Relaxed structures: In2GaTeSe2

Sheets with different numbers of (001) layers were taken from layered In2GaTeSe2, stacked as in the bulk. Indices refer to the conventional cell of the ordered crystal (Cm). Each sheet stands free in vacuum, and its atoms and in-plane lattice relaxed.

In2GaTeSe2 (Cm), relaxed in rVV10 (our DFT code):
{"group": "Cm", "cell": {"a": 21.456, "b": 4.132, "c": 8.743, "beta": 106.06}, "sites": [["Ga", "2a", 0.1268, 0.5, 0.6679], ["Ga", "2a", 0.2971, 0, 0.6671], ["In", "2a", 0.0015, 0, 0.0107], ["In", "2a", 0.1631, 0.5, 0.9861], ["In", "2a", 0.3335, 0, 0.9846], ["In", "2a", 0.4661, 0.5, 0.6751], ["Se", "2a", 0.0634, 0, 0.5328], ["Se", "2a", 0.1303, 0, 0.1495], ["Se", "2a", 0.2922, 0.5, 0.1317], ["Se", "2a", 0.4606, 0, 0.1571], ["Te", "2a", 0.2221, 0.5, 0.5198], ["Te", "2a", 0.3855, 0, 0.4983]]}

A sheet of In2GaTeSe2 (Cm), 1 layer, relaxed in HSE06+D3 (VASP):
12
Lattice="10.6751 0.0025 0 -0.7626 3.9598 0 0 0 18.5354" pbc="T T F"
Se 2.325 0.448 6.602
Se 9.108 1.754 6.572
Se 5.353 3.084 6.751
In 0.002 0 7.765
In 3.024 2.636 7.917
In 6.9 1.329 7.981
In 0.043 0.008 10.537
Ga 3.004 2.632 10.547
Ga 6.892 1.327 10.614
Se 2.398 0.462 11.662
Te 5.289 3.072 11.828
Te 9.104 1.753 12.03

A sheet of In2GaTeSe2 (Cm), 1 layer, relaxed in rVV10 (our DFT code):
12
Lattice="10.8613 -0.0034 0 -0.7781 4.0404 0 0 0 18.5354" pbc="T T F"
Se 2.368 0.456 6.545
Se 9.263 1.784 6.513
Se 5.447 3.144 6.701
In 0.001 0 7.738
In 3.075 2.687 7.9
In 7.019 1.352 7.971
In 0.042 0.008 10.554
Ga 7.01 1.35 10.642
Ga 3.057 2.684 10.567
Se 2.439 0.47 11.714
Te 5.38 3.131 11.879
Te 9.266 1.784 12.083

A sheet of In2GaTeSe2 (Cm), 1 layer, relaxed in r2SCAN+D3(BJ) (our DFT code):
12
Lattice="10.6589 -0.0013 0 -0.7629 3.9613 0 0 0 18.5354" pbc="T T F"
Se 2.325 0.448 6.596
Se 9.089 1.75 6.561
Se 5.346 3.084 6.757
In 0 0 7.758
In 3.016 2.635 7.927
In 6.892 1.327 7.996
In 0.04 0.008 10.526
Ga 2.996 2.631 10.546
Ga 6.885 1.326 10.619
Se 2.393 0.461 11.662
Te 5.279 3.071 11.824
Te 9.094 1.751 12.035

A sheet of In2GaTeSe2 (Cm), 2 layers, relaxed in HSE06+D3 (VASP):
24
Lattice="10.6618 0.0016 0 -0.762 3.9566 0 0 0 26.9374" pbc="T T F"
Se 9.091 1.751 6.439
Se 2.319 0.447 6.476
Se 5.33 3.078 6.617
In 9.897 3.958 7.636
In 6.881 1.325 7.844
In 3.01 2.631 7.8
In 0.041 0.008 10.406
Ga 2.991 2.628 10.431
Ga 6.873 1.324 10.471
Se 2.387 0.46 11.551
Te 5.282 3.069 11.691
Te 9.08 1.749 11.885
Se 4.651 0.896 15.135
Se 0.761 2.198 15.091
Se 7.667 3.528 15.295
In 2.327 0.448 16.286
In 9.224 1.776 16.517
In 5.339 3.08 16.459
In 2.368 0.456 19.059
Ga 9.215 1.775 19.146
Ga 5.324 3.077 19.084
Se 4.717 0.908 20.198
Te 7.611 3.517 20.358
Te 0.763 2.199 20.563

A sheet of In2GaTeSe2 (Cm), 2 layers, relaxed in rVV10 (our DFT code):
24
Lattice="10.8879 -0.0039 0 -0.7802 4.0513 0 0 0 26.9374" pbc="T T F"
Se 2.377 0.458 6.549
Se 9.288 1.789 6.502
Se 5.437 3.148 6.682
In 0.001 0 7.726
In 7.024 1.353 7.93
In 3.073 2.693 7.907
In 0.052 0.01 10.541
Ga 7.016 1.351 10.596
Ga 3.057 2.689 10.583
Se 2.439 0.47 11.735
Te 5.404 3.142 11.848
Te 9.272 1.786 12.031
Se 0.777 2.25 14.915
Se 4.749 0.915 14.968
Se 7.822 3.607 15.139
In 2.373 0.457 16.143
In 5.441 3.149 16.331
In 9.418 1.814 16.386
In 2.415 0.465 18.963
Ga 5.428 3.146 18.997
Ga 9.406 1.811 19.057
Se 4.81 0.926 20.136
Te 7.768 3.597 20.285
Te 0.777 2.25 20.492

A sheet of In2GaTeSe2 (Cm), 2 layers, relaxed in r2SCAN+D3(BJ) (our DFT code):
24
Lattice="10.6672 -0.0017 0 -0.7636 3.965 0 0 0 26.9374" pbc="T T F"
Se 9.096 1.752 6.52
Se 2.328 0.448 6.566
Se 5.33 3.082 6.71
In -0.001 0 7.718
In 6.886 1.326 7.935
In 3.009 2.636 7.903
In 0.045 0.009 10.485
Ga 2.991 2.632 10.527
Ga 6.88 1.325 10.552
Se 2.39 0.46 11.647
Te 5.29 3.075 11.769
Te 9.085 1.75 11.964
Se 4.653 0.896 15.046
Se 0.761 2.203 14.997
Se 7.666 3.532 15.218
In 2.327 0.448 16.196
In 9.23 1.778 16.437
In 5.333 3.083 16.381
In 2.365 0.455 18.965
Ga 5.317 3.08 18.998
Ga 9.221 1.776 19.059
Se 4.716 0.908 20.11
Te 7.61 3.522 20.259
Te 0.761 2.203 20.476
